Relaxed structures: MgH2O2

Biaxial strain was applied to MgH2O2 in the (0001) plane. Positive strain is tensile. The atoms and the rest of the lattice relaxed, so that the only stress is the imposed one.

MgH2O2 (P-3m1), +1% biaxial strain in the (0001) plane, relaxed in PBE+D3(BJ) (Quantum ESPRESSO):
{"group": "P-3m1", "cell": {"a": 3.184, "c": 4.568}, "sites": [["H", "2d", "1/3", "2/3", 0.4377], ["Mg", "1a", 0, 0, 0], ["O", "2d", "1/3", "2/3", 0.2264]]}

MgH2O2 (P-3m1), +1% biaxial strain in the (0001) plane, relaxed in LDA (GPAW):
{"group": "P-3m1", "cell": {"a": 3.132, "c": 4.42}, "sites": [["H", "2d", "1/3", "2/3", 0.4537], ["Mg", "1a", 0, 0, 0], ["O", "2d", "1/3", "2/3", 0.232]]}

MgH2O2 (P-3m1), +1% biaxial strain in the (0001) plane, relaxed in r2SCAN+rVV10 (VASP):
{"group": "P-3m1", "cell": {"a": 3.154, "c": 4.56}, "sites": [["H", "2d", "1/3", "2/3", 0.4375], ["Mg", "1a", 0, 0, 0], ["O", "2d", "1/3", "2/3", 0.2258]]}

MgH2O2 (P-3m1), +2% biaxial strain in the (0001) plane, relaxed in PBE+D3(BJ) (Quantum ESPRESSO):
{"group": "P-3m1", "cell": {"a": 3.216, "c": 4.551}, "sites": [["H", "2d", "1/3", "2/3", 0.4378], ["Mg", "1a", 0, 0, 0], ["O", "2d", "1/3", "2/3", 0.2256]]}

MgH2O2 (P-3m1), +2% biaxial strain in the (0001) plane, relaxed in LDA (GPAW):
{"group": "P-3m1", "cell": {"a": 3.163, "c": 4.401}, "sites": [["H", "2d", "1/3", "2/3", 0.4539], ["Mg", "1a", 0, 0, 0], ["O", "2d", "1/3", "2/3", 0.2312]]}

MgH2O2 (P-3m1), +2% biaxial strain in the (0001) plane, relaxed in r2SCAN+rVV10 (VASP):
{"group": "P-3m1", "cell": {"a": 3.185, "c": 4.541}, "sites": [["H", "2d", "1/3", "2/3", 0.4378], ["Mg", "1a", 0, 0, 0], ["O", "2d", "1/3", "2/3", 0.2252]]}

MgH2O2 (P-3m1), +3% biaxial strain in the (0001) plane, relaxed in PBE+D3(BJ) (Quantum ESPRESSO):
{"group": "P-3m1", "cell": {"a": 3.248, "c": 4.534}, "sites": [["H", "2d", "1/3", "2/3", 0.4379], ["Mg", "1a", 0, 0, 0], ["O", "2d", "1/3", "2/3", 0.2248]]}

MgH2O2 (P-3m1), +3% biaxial strain in the (0001) plane, relaxed in LDA (GPAW):
{"group": "P-3m1", "cell": {"a": 3.194, "c": 4.383}, "sites": [["H", "2d", "1/3", "2/3", 0.4541], ["Mg", "1a", 0, 0, 0], ["O", "2d", "1/3", "2/3", 0.2304]]}

MgH2O2 (P-3m1), +3% biaxial strain in the (0001) plane, relaxed in r2SCAN+rVV10 (VASP):
{"group": "P-3m1", "cell": {"a": 3.216, "c": 4.522}, "sites": [["H", "2d", "1/3", "2/3", 0.4381], ["Mg", "1a", 0, 0, 0], ["O", "2d", "1/3", "2/3", 0.2245]]}

MgH2O2 (P-3m1), +3% biaxial strain in the (0001) plane, other dimensions held, relaxed in PBE+D3(BJ) (Quantum ESPRESSO):
{"group": "P-3m1", "cell": {"a": 3.248, "c": 4.584}, "sites": [["H", "2d", "1/3", "2/3", 0.4336], ["Mg", "1a", 0, 0, 0], ["O", "2d", "1/3", "2/3", 0.2229]]}

MgH2O2 (P-3m1), +3% biaxial strain in the (0001) plane, other dimensions held, relaxed in LDA (GPAW):
{"group": "P-3m1", "cell": {"a": 3.194, "c": 4.438}, "sites": [["H", "2d", "1/3", "2/3", 0.4492], ["Mg", "1a", 0, 0, 0], ["O", "2d", "1/3", "2/3", 0.2284]]}

MgH2O2 (P-3m1), +3% biaxial strain in the (0001) plane, other dimensions held, relaxed in r2SCAN+rVV10 (VASP):
{"group": "P-3m1", "cell": {"a": 3.216, "c": 4.58}, "sites": [["H", "2d", "1/3", "2/3", 0.4332], ["Mg", "1a", 0, 0, 0], ["O", "2d", "1/3", "2/3", 0.2223]]}
